Crystal record: GeBi6Te10 (R-3m)

The starting structure is a guess, made by putting other elements into another crystal's structure, and relaxing or resizing it with learned potentials.

VASP relaxed the cell in r2SCAN+D3(BJ), with PBE PAW potentials (Ge_d, Te, Bi_d), a 500 eV cutoff, Gaussian smearing of 0.02 eV. That geometry also served for the hybrid HSE06+D3(BJ) (VASP).

Computing times, on virtual CPUs of a shared Intel Xeon server
Method | k-points | One run
r2SCAN+D3(BJ) (VASP) | 6×6×6 | 4.5 min on 16 CPUs
rMS-RPBEl (VASP) | 6×6×6 | 9.6 min on 12 CPUs
revPBE0 (VASP) | 3×3×3 | 24 min on 16 CPUs
HSE06+D3(BJ) (VASP) | 3×3×3 | 26 min on 16 CPUs
One run is the wall time to compute the 17-atom cell from scratch, at fixed geometry with those k-points, plus any analysis of its bands, orbitals and charges, which differs between methods.

Spin-orbit coupling is left out of the properties listed below, though the crystal holds Bi and Te.

The crystal is trigonal (R-3m). Its primitive cell in POSCAR format:
GeBi6Te10
1.0
-2.1829 -3.7808 0
-2.1829 3.7808 0
2.1829 -1.2603 -34.9385
Ge Te Bi
1 10 6
Direct
0 0 0
0.9481 0.8962 0.8443
0.0519 0.1038 0.1557
0.8835 0.767 0.6505
0.1165 0.233 0.3495
0.8192 0.6384 0.4575
0.1808 0.3616 0.5425
0.651 0.302 0.953
0.349 0.698 0.047
0.5862 0.1724 0.7586
0.4138 0.8276 0.2414
0.7636 0.5273 0.2909
0.2364 0.4727 0.7091
0.7021 0.4043 0.1064
0.2979 0.5957 0.8936
0.5306 0.0613 0.5919
0.4694 0.9387 0.4081

Property | Method and value
Band gap (eV) | r2SCAN+D3(BJ) gives 0.78, HSE06+D3(BJ) gives 0.95
Formation energy (eV/atom) | r2SCAN+D3(BJ) gives −0.238
Volume per atom (Å³) | r2SCAN+D3(BJ) gives 33.92
Harmonic-mean electron mass (m_e) | r2SCAN+D3(BJ) gives 0.138

In r2SCAN+D3(BJ) the gap is direct; the valence edge is mainly Te p. revPBE0 typically makes a semiconductor's gap 0.6 eV too wide. The hybrid revPBE0 in the program VASP disagrees on the band gap, giving 1.60 eV. The tight-binding model GFN1-xTB disagrees on the volume per atom, giving 29.31 Å³.

The measured lattice constant a is 4.3566 Å (Nabiyev et al., 2024; one of 2 reports), while r2SCAN+D3(BJ) gives 4.366 Å. The measured lattice constant c is 101.911 Å (Alakbarova et al., 2022; one of 2 reports), while r2SCAN+D3(BJ) gives 104.815 Å. The measured volume per atom is 32.85 Å³ at 300 K (Nabiyev et al., 2024), while r2SCAN+D3(BJ) gives 33.92 Å³. The measured formation enthalpy is −0.1907 eV/atom at 298 K (Alakbarova et al., 2022; one of 2 reports; it is an enthalpy at finite temperature), while r2SCAN+D3(BJ) gives −0.238 eV/atom.

At 0 K, the machine-learned potential PET-MAD-S 1.6+D3(BJ) finds no imaginary vibration in a supercell of 68 atoms.